Relaxed structures: In4P3N

One point defect at a time was put into In4P3N: N vacancy; P vacancy; P-on-In antisite. The perfect cell has 32 atoms. Its lattice was held, and the atoms relaxed.

A neutral N vacancy in In4P3N (P-43m), 32-atom cell, relaxed in PBE (VASP):
{"group": "I-43m", "cell": {"a": 11.46}, "sites": [["In", "8c", 0.1223, 0.1223, 0.8777], ["In", "24g", 0.1133, 0.1133, 0.3858], ["N", "6b", 0, 0, 0.5], ["P", "24g", 0.0013, 0.2516, 0.2516]]}

A neutral P vacancy in In4P3N (P-43m), 32-atom cell, relaxed in PBE (VASP):
{"group": "I-42m", "cell": {"a": 11.46, "c": 11.46}, "sites": [["In", "8i", 0.1297, 0.1297, 0.4043], ["In", "8i", 0.1359, 0.1359, 0.8846], ["In", "16j", 0.1341, 0.3621, 0.1177], ["N", "8i", 0.249, 0.249, 0.0034], ["P", "2a", 0, 0, 0], ["P", "4c", 0, 0.5, 0], ["P", "16j", 0.0003, 0.2449, 0.2564]]}

A neutral P-on-In antisite in In4P3N (P-43m), 32-atom cell, relaxed in PBE (VASP):
{"group": "R3m", "cell": {"a": 16.206, "c": 9.924}, "sites": [["In", "9b", 0.0749, 0.1499, 0.6679], ["In", "9b", 0.1677, 0.3355, 0.3137], ["In", "9b", 0.1808, 0.0904, 0.3456], ["In", "18c", 0.0161, 0.2544, 0.006], ["N", "3a", 0, 0, 0.715], ["N", "9b", 0.0001, 0.5, 0.7514], ["P", "3a", 0, 0, 0.0181], ["P", "9b", 0.0848, 0.1696, 0.4118], ["P", "9b", 0.1512, 0.0756, 0.0888], ["P", "18c", 0.0042, 0.2527, 0.7488]]}
